Relaxed structures: S

In pure S, one S atom in 27 was replaced by Se, Sb or I. All runs used one cell of 27 atoms, in which the atoms and the lattice relaxed.

S (P3221), relaxed in PBE (VASP):
{"group": "P3_221", "cell": {"a": 5.168, "c": 4.407}, "sites": [["S", "3b", 0, 0.8368, "5/6"]]}

Se substituting for S in S (P3221), 1 in 27, relaxed in PBE (VASP):
27
Lattice="7.7125 -4.42 4.4007 -0.0284 -8.8893 -4.4007 7.8071 4.5074 -4.4785" pbc="T T T"
Se 7.252 -3.487 -7.404
S 8.599 -4.361 -5.854
S 12.54 -5.136 -4.489
S 4.788 -0.722 -4.45
S 9.949 -0.661 -4.481
S 7.316 -5.081 -4.415
S 9.9 -8.106 -2.976
S 2.15 -3.708 -2.952
S 12.53 -3.689 -3.003
S 4.783 0.742 -2.982
S 9.941 0.794 -3.003
S 4.73 -8.161 -2.946
S 7.339 -3.64 -2.931
S 5.995 -8.898 -1.478
S 11.15 -8.843 -1.495
S 3.408 -4.436 -1.472
S 8.598 -4.413 -1.484
S 13.777 -4.422 -1.517
S 6.032 0.021 -1.495
S 11.197 0.06 -1.525
S 15.077 -0.621 -0.152
S 9.931 -0.671 -0.056
S 9.876 -9.579 -0.032
S 7.315 -5.154 -0.044
S 4.758 -0.715 -0.032
S 7.275 -3.677 1.403
S 8.535 -4.378 2.888

Sb substituting for S in S (P3221), 1 in 27, spin-polarized, relaxed in PBE (VASP):
27
Lattice="7.869 -4.5854 4.4207 0.0366 -9.1075 -4.4207 7.8181 4.5138 -4.4032" pbc="T T T"
Sb 7.419 -3.836 -7.352
S 8.249 -5.369 -5.607
S 12.662 -5.377 -4.395
S 10.14 -0.858 -4.432
S 4.854 -0.751 -4.393
S 6.816 -5.049 -4.149
S 10.02 -8.444 -2.975
S 4.784 -8.452 -2.944
S 12.683 -3.908 -2.932
S 2.255 -3.798 -2.906
S 10.096 0.572 -2.932
S 4.88 0.732 -2.937
S 7.543 -3.636 -2.846
S 6.081 -9.17 -1.487
S 11.296 -9.094 -1.484
S 3.554 -4.573 -1.487
S 8.725 -4.628 -1.461
S 13.965 -4.625 -1.468
S 11.313 -0.181 -1.431
S 6.093 -0.005 -1.442
S 0.477 -0.728 -0.274
S 10.049 -9.814 0.024
S 7.467 -5.354 0.001
S 4.779 -0.764 -0.018
S 10.005 -0.849 0.027
S 7.199 -3.835 1.386
S 8.786 -3.912 2.689

I substituting for S in S (P3221), 1 in 27, spin-polarized, relaxed in PBE (VASP):
27
Lattice="7.8164 -4.6233 4.358 0.0957 -9.0809 -4.358 7.8814 4.5503 -4.5461" pbc="T T T"
I 7.193 -3.213 -7.431
S 8.195 -5.182 -5.811
S 10.148 -0.798 -4.567
S 12.703 -5.316 -4.544
S 4.918 -0.705 -4.483
S 6.97 -5.193 -4.263
S 12.709 -3.853 -3.073
S 10.116 0.638 -3.073
S 4.824 -8.451 -2.957
S 10.092 -8.437 -3.034
S 4.936 0.75 -3
S 2.29 -3.805 -2.923
S 7.654 -3.779 -2.857
S 13.979 -4.579 -1.602
S 11.345 -0.107 -1.578
S 6.093 -9.162 -1.474
S 11.346 -9.12 -1.534
S 8.844 -4.809 -1.541
S 3.54 -4.59 -1.467
S 6.129 -0.022 -1.502
S 10.071 -9.856 -0.065
S 7.589 -5.534 -0.058
S 4.8 -0.789 -0.097
S 10.051 -0.831 -0.132
S 0.419 -0.535 -0.146
S 7.292 -3.988 1.258
S 8.858 -4.102 2.664
